Trigonal Hf4ZrN5 from first principles

The starting structure is that of HfN (Fm-3m), with 1/5 of the Hf replaced by Zr in one ordered arrangement.

We optimised the atoms and lattice with plane-wave PBEsol in VASP, keeping the symmetry. For comparison we relaxed it with the machine-learned potential PET-OMat-S.

Computing times, on virtual CPUs of a shared server
Method | k-points | One run
PBEsol (VASP) | 12×12×12 | 3.1 min on 12 CPUs
LAK (VASP) | 12×12×12 | 12 min on 12 CPUs
PET-OMat-S | n/a | under 1 s on 1 CPU
One run is the wall time to compute the 10-atom cell from scratch, at fixed geometry with those k-points, plus any analysis of its bands, orbitals and charges, which differs between methods.

The density of states is a broadened average over interpolated bands, and can be 20% or more from the value at the Fermi level itself. The k-mesh alone can make changes of about 3% in the density of states, so its trend here is hardly resolved.

The crystal is trigonal (R-3m). Its primitive cell in POSCAR format:
Hf4ZrN5
1.0
-3.1837 0 0
1.5918 -2.7571 0
1.5918 0.919 13.0077
N Zr Hf
5 1 4
Direct
0.2007 0.1003 0.301
0.4033 0.7017 0.105
0.5967 0.2983 0.895
0.7993 0.8997 0.699
0 0.5 0.5
0 0 0
0.6007 0.8004 0.4011
0.8005 0.4002 0.2007
0.1995 0.5998 0.7993
0.3993 0.1996 0.5989

Property | PBEsol | PET-OMat-S
Formation energy (eV/atom) | −1.983 | −1.813
Volume per atom (Å³) | 11.42 | 11.75
Bulk modulus (GPa) | n/a | 249
Density of states at E_F (states/eV per atom) | 0.30 | n/a

It has no band gap in PBEsol.

At 0 K, PET-OMat-S finds no imaginary vibration in a supercell of 40 atoms.